Relaxed structures: SnGeO2

Hydrostatic pressure was applied to SnGeO2. The atoms and the lattice relaxed at each pressure.

SnGeO2 (Cmc21), at 1 GPa, relaxed in rev-vdW-DF2 (VASP):
{"group": "Cmc2_1", "cell": {"a": 4.663, "b": 4.873, "c": 11.23}, "sites": [["Ge", "4a", 0, 0.0059, 0.5046], ["O", "4a", 0, 0.087, 0.1729], ["O", "4a", 0, 0.3884, 0.5466], ["Sn", "4a", 0, 0.4804, 0.7343]]}

SnGeO2 (Cmc21), at 2 GPa, relaxed in rev-vdW-DF2 (VASP):
{"group": "Cmc2_1", "cell": {"a": 4.632, "b": 4.851, "c": 11.048}, "sites": [["Ge", "4a", 0, 0.002, 0.5026], ["O", "4a", 0, 0.0893, 0.1738], ["O", "4a", 0, 0.3869, 0.5453], ["Sn", "4a", 0, 0.4757, 0.7368]]}

SnGeO2 (Cmc21), at 4 GPa, relaxed in rev-vdW-DF2 (VASP):
{"group": "Cmc2_1", "cell": {"a": 4.581, "b": 4.804, "c": 10.829}, "sites": [["Ge", "4a", 0, 0.001, 0.5001], ["O", "4a", 0, 0.0873, 0.1747], ["O", "4a", 0, 0.3903, 0.5436], ["Sn", "4a", 0, 0.4733, 0.74]]}
